Relaxed structures: NbS2

A second layer was laid on a sheet of NbS2, in different stackings. The atoms and the in-plane lattice relaxed, and the threefold axis kept the layers from sliding.

A sheet of NbS2, relaxed in PBE+D3(BJ) (VASP):
3
Lattice="-3.3111 0 0 1.6556 -2.8675 0 0 0 16.1291" pbc="T T F"
S -1.656 -0.956 6.496
Nb 0 0 8.063
S -1.656 -0.956 9.629

A sheet of NbS2, relaxed in r2SCAN+rVV10 (VASP):
3
Lattice="-3.353 0 0 1.6765 -2.9038 0 0 0 16.1291" pbc="T T F"
S -1.677 -0.968 6.502
Nb 0 0 8.063
S -1.677 -0.968 9.623

A sheet of NbS2, two layers, parallel, S over Nb, relaxed in PBE+D3(BJ) (VASP):
6
Lattice="-3.3052 0 0 1.6526 -2.8624 0 0 0 22.2481" pbc="T T F"
S 0 0 6.592
Nb 0 -1.908 8.162
S 0 0 9.724
S 0 -1.908 12.525
Nb -1.653 -0.954 14.084
S 0 -1.908 15.658

A sheet of NbS2, two layers, parallel, S over Nb, relaxed in LDA (GPAW):
6
Lattice="-3.2725 0 0 1.6363 -2.8341 0 0 0 22.2481" pbc="T T F"
S 0 0 6.641
Nb 0 -1.889 8.19
S 0 0 9.739
S 0 -1.889 12.509
Nb -1.636 -0.945 14.055
S 0 -1.889 15.61

A sheet of NbS2, two layers, parallel, S over Nb, relaxed in r2SCAN+rVV10 (VASP):
6
Lattice="-3.3512 0 0 1.6756 -2.9022 0 0 0 22.2481" pbc="T T F"
S 0 0 6.506
Nb 0 -1.935 8.069
S 0 0 9.628
S 0 -1.935 12.62
Nb -1.676 -0.967 14.178
S 0 -1.935 15.743

A sheet of NbS2, two layers, parallel, S over S, relaxed in PBE+D3(BJ) (VASP):
6
Lattice="-3.3065 0 0 1.6532 -2.8635 0 0 0 22.9481" pbc="T T F"
S 0 0 6.718
Nb 0 -1.909 8.293
S 0 0 9.849
S 0 0 13.099
Nb 0 -1.909 14.655
S 0 0 16.23

A sheet of NbS2, two layers, parallel, S over S, relaxed in LDA (GPAW):
6
Lattice="-3.2742 0 0 1.6371 -2.8355 0 0 0 22.9481" pbc="T T F"
S 0 0 6.773
Nb 0 -1.89 8.33
S 0 0 9.868
S 0 0 13.08
Nb 0 -1.89 14.618
S 0 0 16.175

A sheet of NbS2, two layers, parallel, S over S, relaxed in r2SCAN+rVV10 (VASP):
6
Lattice="-3.3513 0 0 1.6756 -2.9023 0 0 0 22.9481" pbc="T T F"
S 0 0 6.604
Nb 0 -1.935 8.17
S 0 0 9.726
S 0 0 13.222
Nb 0 -1.935 14.778
S 0 0 16.344

A sheet of NbS2, two layers, turned 180°, S over Nb, relaxed in PBE+D3(BJ) (VASP):
6
Lattice="-3.3067 0 0 1.6534 -2.8637 0 0 0 22.2481" pbc="T T F"
S 0 0 6.558
Nb 0 -1.909 8.13
S 0 0 9.688
S 0 -1.909 12.56
Nb 0 0 14.118
S 0 -1.909 15.691

A sheet of NbS2, two layers, turned 180°, S over Nb, relaxed in LDA (GPAW):
6
Lattice="-3.2736 0 0 1.6368 -2.8351 0 0 0 22.2481" pbc="T T F"
S 0 0 6.603
Nb 0 -1.89 8.155
S 0 0 9.701
S 0 -1.89 12.547
Nb 0 0 14.093
S 0 -1.89 15.645

A sheet of NbS2, two layers, turned 180°, S over a hollow, relaxed in PBE+D3(BJ) (VASP):
6
Lattice="-3.3039 0 0 1.652 -2.8613 0 0 0 22.2481" pbc="T T F"
S 0 0 6.649
Nb 0 -1.908 8.226
S 0 0 9.782
S -1.652 -0.954 12.466
Nb 0 -1.908 14.022
S -1.652 -0.954 15.599

A sheet of NbS2, two layers, turned 180°, S over a hollow, relaxed in LDA (GPAW):
6
Lattice="-3.2718 0 0 1.6359 -2.8335 0 0 0 22.2481" pbc="T T F"
S 0 0 6.716
Nb 0 -1.889 8.274
S 0 0 9.815
S -1.636 -0.944 12.433
Nb 0 -1.889 13.974
S -1.636 -0.944 15.532

A sheet of NbS2, two layers, turned 180°, S over a hollow, relaxed in r2SCAN+rVV10 (VASP):
6
Lattice="-3.3511 0 0 1.6755 -2.9021 0 0 0 22.2481" pbc="T T F"
S 0 0 6.538
Nb 0 -1.935 8.105
S 0 0 9.661
S -1.676 -0.967 12.587
Nb 0 -1.935 14.143
S -1.676 -0.967 15.71
